Crystal record: AlB2N2As (Imm2)

The starting structure is that of BN (F-43m), with 1/3 of the N replaced by As and 1/3 of the B replaced by Al in one ordered arrangement.

Our DFT code relaxed the cell in PBEsol, with our DFT code's soft PAW datasets, plane waves to 420 eV, Gaussian smearing of 0.1 eV.

Computing times, on virtual CPUs of a shared Intel Xeon server
Method | k-points | One run
PBEsol (our DFT code) | 13×13×13 | 2 min on 1 CPU
mTASK (VASP) | 13×13×13 | not given
HSE06 (VASP) | 12×12×12 | not given
RPA@r2SCAN (VASP) | n/a | not given
One run is the wall time to compute the 6-atom cell from scratch, at fixed geometry with those k-points, plus any analysis of its bands, orbitals and charges, which differs between methods. HSE06 (VASP) takes its exact exchange from every second k-point along each axis. The RPA's time for a cell covers about twenty starts of its program, on the primitive cell and several k-meshes, which count as one run.

A machine-learned potential finds that this structure, once disturbed, distorts and gains at least 125 meV per atom.

data_AlB2N2As
_symmetry_space_group_name_H-M 'Imm2'
_symmetry_Int_Tables_number 44
_cell_length_a 2.61
_cell_length_b 10.527
_cell_length_c 4.316
_cell_angle_alpha 90
_cell_angle_beta 90
_cell_angle_gamma 90
loop_
_atom_site_label
_atom_site_fract_x
_atom_site_fract_y
_atom_site_fract_z
B1 0 0.2171 0.0459
N1 0 0.2871 0.7346
Al1 0.5 0 0.3419
As1 0 0 0.8471

B has 1 As at 2.44 and 3 N at 1.53 to 1.54 Å.

Property | PBEsol
Formation energy (eV/atom) | −0.553
Volume per atom (Å³) | 9.88

It has no band gap in PBEsol. It has none in HSE06 either. r2SCAN in the program VASP has no result, as its relaxation didn't settle in 14 steps. The hybrid HSE06 in our DFT code has no result, as its relaxation didn't settle in 14 steps.

The RPA's numerical error is about 5 meV per atom in a crystal with a clear gap and 15 in one without, or at times three times that, so it doesn't resolve smaller differences. In RPA@r2SCAN (VASP), at the PBEsol geometry and so with some strain energy, this crystal's formation energy from the elements is −0.483 eV/atom.